Relaxed structures: Ti2NbSi2

One point defect at a time was put into Ti2NbSi2: Si vacancy; Nb-on-Ti antisite; Nb vacancy. The perfect cell has 30 atoms. Its lattice was held, and the atoms relaxed.

A neutral Si vacancy in Ti2NbSi2 (P4/mbm), 30-atom cell, relaxed in r2SCAN:
{"group": "Amm2", "cell": {"a": 10.25, "b": 9.476, "c": 9.476}, "sites": [["Nb", "4d", 0, 0.2457, 0.7507], ["Nb", "8f", 0.3318, 0.2493, 0.7493], ["Si", "2a", 0, 0, 0.1206], ["Si", "4c", 0.3287, 0, 0.8751], ["Si", "4c", 0.3328, 0, 0.1265], ["Si", "4d", 0, 0.1259, 0.4988], ["Si", "8f", 0.3333, 0.1255, 0.4992], ["Ti", "2b", 0.5, 0, 0.3267], ["Ti", "2b", 0.5, 0, 0.6747], ["Ti", "4c", 0.1645, 0, 0.3267], ["Ti", "4c", 0.1665, 0, 0.6696], ["Ti", "4e", 0.5, 0.172, 0.9999], ["Ti", "8f", 0.166, 0.1743, 0.0039]]}

A neutral Si vacancy in Ti2NbSi2 (P4/mbm), 30-atom cell, relaxed in PBEsol:
{"group": "Amm2", "cell": {"a": 10.121, "b": 9.44, "c": 9.44}, "sites": [["Nb", "4d", 0, 0.2459, 0.7509], ["Nb", "8f", 0.3317, 0.2494, 0.7493], ["Si", "2a", 0, 0, 0.1204], ["Si", "4c", 0.3295, 0, 0.8746], ["Si", "4c", 0.3328, 0, 0.1268], ["Si", "4d", 0, 0.1262, 0.4992], ["Si", "8f", 0.3329, 0.1259, 0.4994], ["Ti", "2b", 0.5, 0, 0.327], ["Ti", "2b", 0.5, 0, 0.6743], ["Ti", "4c", 0.1644, 0, 0.3265], ["Ti", "4c", 0.166, 0, 0.6712], ["Ti", "4e", 0.5, 0.1724, 0.0002], ["Ti", "8f", 0.1659, 0.1737, 0.0026]]}

A neutral Nb-on-Ti antisite in Ti2NbSi2 (P4/mbm), 30-atom cell, relaxed in r2SCAN:
{"group": "Amm2", "cell": {"a": 10.25, "b": 9.476, "c": 9.476}, "sites": [["Nb", "2a", 0, 0, 0.6735], ["Nb", "4e", 0.5, 0.25, 0.7502], ["Nb", "8f", 0.1668, 0.2499, 0.2497], ["Si", "2b", 0.5, 0, 0.1254], ["Si", "2b", 0.5, 0, 0.8743], ["Si", "4c", 0.1661, 0, 0.1261], ["Si", "4c", 0.1692, 0, 0.8761], ["Si", "4e", 0.5, 0.1256, 0.5002], ["Si", "8f", 0.1684, 0.1262, 0.4988], ["Ti", "2a", 0, 0, 0.3288], ["Ti", "4c", 0.3336, 0, 0.3268], ["Ti", "4c", 0.3338, 0, 0.6725], ["Ti", "4d", 0, 0.1727, 0.9991], ["Ti", "8f", 0.3336, 0.1726, 0.0004]]}

A neutral Nb-on-Ti antisite in Ti2NbSi2 (P4/mbm), 30-atom cell, relaxed in PBEsol:
{"group": "Amm2", "cell": {"a": 10.121, "b": 9.44, "c": 9.44}, "sites": [["Nb", "2a", 0, 0, 0.6734], ["Nb", "4e", 0.5, 0.25, 0.2502], ["Nb", "8f", 0.1668, 0.2499, 0.2497], ["Si", "2b", 0.5, 0, 0.1261], ["Si", "2b", 0.5, 0, 0.8737], ["Si", "4c", 0.166, 0, 0.1268], ["Si", "4c", 0.1694, 0, 0.8756], ["Si", "4e", 0.5, 0.1262, 0.5002], ["Si", "8f", 0.1686, 0.1268, 0.4987], ["Ti", "2a", 0, 0, 0.3288], ["Ti", "4c", 0.3336, 0, 0.3268], ["Ti", "4c", 0.3338, 0, 0.6726], ["Ti", "4d", 0, 0.1728, 0.999], ["Ti", "8f", 0.3336, 0.1727, 0.0005]]}

A neutral Nb vacancy in Ti2NbSi2 (P4/mbm), 30-atom cell, relaxed in r2SCAN:
{"group": "P4/m", "cell": {"a": 6.7, "c": 10.25}, "sites": [["Nb", "1c", 0.5, 0.5, 0], ["Nb", "2g", 0, 0, 0.3376], ["Nb", "2h", 0.5, 0.5, 0.3312], ["Si", "4j", 0.12, 0.3708, 0], ["Si", "8l", 0.1248, 0.3734, 0.3318], ["Ti", "4k", 0.1736, 0.6728, 0.5], ["Ti", "8l", 0.1768, 0.6701, 0.1656]]}

A neutral Nb vacancy in Ti2NbSi2 (P4/mbm), 30-atom cell, relaxed in PBEsol:
{"group": "P4/m", "cell": {"a": 6.675, "c": 10.121}, "sites": [["Nb", "1c", 0.5, 0.5, 0], ["Nb", "2g", 0, 0, 0.3362], ["Nb", "2h", 0.5, 0.5, 0.3318], ["Si", "4j", 0.1199, 0.3688, 0], ["Si", "8l", 0.1254, 0.373, 0.332], ["Ti", "4k", 0.1735, 0.6729, 0.5], ["Ti", "8l", 0.1771, 0.6694, 0.166]]}
